WReSe4 (Pmmn)

The starting structure is that of WSe2 (P6_3/mmc), with 1/2 of the W replaced by Re in one ordered arrangement.

r2SCAN+D3(BJ): meta-GGA DFT (our DFT code), gave the structure
HSE06+D3(BJ): hybrid DFT (our DFT code), at the r2SCAN+D3(BJ) geometry
rVV10: plane-wave DFT (our DFT code), relaxed for itself

Computing times, on virtual CPUs of a shared AMD EPYC server
Method | k-points | One run
r2SCAN+D3(BJ) (our DFT code) | 9×2×5 | 74 s on 1 CPU
r2SCAN+D3(BJ) (VASP) | 9×2×5 | not given
rVV10 (our DFT code) | 9×2×5 | 48 s on 1 CPU
mTASK (VASP) | 9×2×5 | not given
r2SCAN (our DFT code) | 9×2×5 | 44 s on 1 CPU
HSE06+D3(BJ) (our DFT code) | 9×2×5 | 2.1 min on 6 CPUs
One run is the wall time to compute the 12-atom cell from scratch, at fixed geometry with those k-points, plus any analysis of its bands, orbitals and charges, which differs between methods.

HSE06+D3(BJ) tends to make a metal's bands too wide and its moments too large, so a GGA is often nearer to measurement. The density of states is a broadened average over interpolated bands, and can be 20% or more from the value at the Fermi level itself.

Property | Method and value
Formation energy (eV/atom) | r2SCAN+D3(BJ) gives −0.387, rVV10 gives −0.251
Volume per atom (Å³) | r2SCAN+D3(BJ) gives 20.40, rVV10 gives 21.26
Bulk modulus (GPa) | rVV10 gives 47
Density of states within 0.4 eV of E_F (states/eV per atom) | r2SCAN+D3(BJ) gives 0.37, HSE06+D3(BJ) gives 0.30, rVV10 gives 0.39
Shear modulus (GPa) | rVV10 gives 28
Highest phonon at Γ (cm⁻¹) | rVV10 gives 262

It has no band gap in r2SCAN+D3(BJ), and the states at the Fermi level are mainly Re d and W d. It has none in HSE06+D3(BJ) either.

At 0 K, rVV10 finds no imaginary vibration at the zone centre.

Orthorhombic, Pmmn (No. 59, origin choice 1), with a = 3.259 Å, b = 13.091 Å, c = 5.737 Å
Se 4e (0, 0.3798, 0.410), 4e (0, 0.1336, 0.088)
W 2b (0, 1/2, 0.053)
Re 2a (0, 0, 0.395)